Relaxed structures: TaSi3C4

Biaxial strain was applied to TaSi3C4 in the (100) plane. Positive strain is tensile. Indices refer to the conventional cell of the ordered crystal (Cm). The atoms and the rest of the lattice relaxed, so that the only stress is the imposed one.

TaSi3C4 (Cm), unstable to distortion according to a learned potential, relaxed in PBE (GPAW):
{"group": "Cm", "cell": {"a": 9.743, "b": 2.591, "c": 7.167, "beta": 107.09}, "sites": [["C", "2a", 0.0596, 0, 0.6888], ["C", "2a", 0.123, 0.5, 0.7973], ["C", "2a", 0.3241, 0, 0.5504], ["C", "2a", 0.3956, 0.5, 0.6378], ["Si", "2a", 0.075, 0.5, 0.0476], ["Si", "2a", 0.3329, 0.5, 0.8884], ["Si", "2a", 0.3399, 0, 0.2621], ["Ta", "2a", 0.0999, 0, 0.3774]]}

TaSi3C4 (Cm), +0.5% biaxial strain in the (100) plane, relaxed in PBE (GPAW):
{"group": "Cm", "cell": {"a": 9.716, "b": 2.603, "c": 7.202, "beta": 107.26}, "sites": [["C", "2a", 0.0598, 0, 0.689], ["C", "2a", 0.1233, 0.5, 0.7974], ["C", "2a", 0.3239, 0, 0.5496], ["C", "2a", 0.3952, 0.5, 0.6382], ["Si", "2a", 0.0755, 0.5, 0.0482], ["Si", "2a", 0.3338, 0.5, 0.8865], ["Si", "2a", 0.3396, 0, 0.2642], ["Ta", "2a", 0.099, 0, 0.3769]]}

TaSi3C4 (Cm), +1% biaxial strain in the (100) plane, relaxed in PBE (GPAW):
{"group": "Cm", "cell": {"a": 9.694, "b": 2.616, "c": 7.238, "beta": 107.42}, "sites": [["C", "2a", 0.0601, 0, 0.6893], ["C", "2a", 0.1236, 0.5, 0.7975], ["C", "2a", 0.3237, 0, 0.5488], ["C", "2a", 0.3948, 0.5, 0.6385], ["Si", "2a", 0.0758, 0.5, 0.0486], ["Si", "2a", 0.3346, 0.5, 0.8846], ["Si", "2a", 0.3393, 0, 0.2662], ["Ta", "2a", 0.0981, 0, 0.3765]]}

TaSi3C4 (Cm), +1.5% biaxial strain in the (100) plane, relaxed in PBE (GPAW):
{"group": "Cm", "cell": {"a": 9.676, "b": 2.629, "c": 7.273, "beta": 107.59}, "sites": [["C", "2a", 0.0603, 0, 0.6896], ["C", "2a", 0.1238, 0.5, 0.7977], ["C", "2a", 0.3236, 0, 0.5482], ["C", "2a", 0.3946, 0.5, 0.6386], ["Si", "2a", 0.0759, 0.5, 0.0488], ["Si", "2a", 0.3352, 0.5, 0.883], ["Si", "2a", 0.3392, 0, 0.268], ["Ta", "2a", 0.0975, 0, 0.376]]}

TaSi3C4 (Cm), +1.5% biaxial strain in the (100) plane, other dimensions held, relaxed in PBE (GPAW):
{"group": "Cm", "cell": {"a": 9.757, "b": 2.629, "c": 7.274, "beta": 107.34}, "sites": [["C", "2a", 0.0594, 0, 0.6893], ["C", "2a", 0.1228, 0.5, 0.7971], ["C", "2a", 0.3241, 0, 0.5486], ["C", "2a", 0.3948, 0.5, 0.6387], ["Si", "2a", 0.0754, 0.5, 0.0485], ["Si", "2a", 0.3335, 0.5, 0.8825], ["Si", "2a", 0.3409, 0, 0.2689], ["Ta", "2a", 0.0991, 0, 0.3764]]}
